Relaxed structures: Mo3Ge

In Mo3Ge, every Ge atom was replaced by Si, Ga or Ag. Each began in the structure of Mo3Ge, and the atoms and the lattice relaxed within its symmetry.

Mo3Ag (Pm-3n), relaxed in PBEsol (our DFT code):
{"group": "Pm-3n", "cell": {"a": 4.985}, "sites": [["Ag", "2a", 0, 0, 0], ["Mo", "6c", 0, 0.5, 0.25]]}

Mo3Si (Pm-3n), held on the lattice of Mo3Ge, relaxed in PBEsol (our DFT code):
{"group": "Pm-3n", "cell": {"a": 4.908}, "sites": [["Mo", "6c", 0, 0.5, 0.25], ["Si", "2a", 0, 0, 0]]}

Mo3Si (Pm-3n), held on the lattice of Mo3Ge, relaxed in LDA (GPAW):
{"group": "Pm-3n", "cell": {"a": 4.872}, "sites": [["Mo", "6c", 0, 0.5, 0.25], ["Si", "2a", 0, 0, 0]]}

Mo3Si (Pm-3n), held on the lattice of Mo3Ge, relaxed in r2SCAN (our DFT code):
{"group": "Pm-3n", "cell": {"a": 4.935}, "sites": [["Mo", "6c", 0, 0.5, 0.25], ["Si", "2a", 0, 0, 0]]}
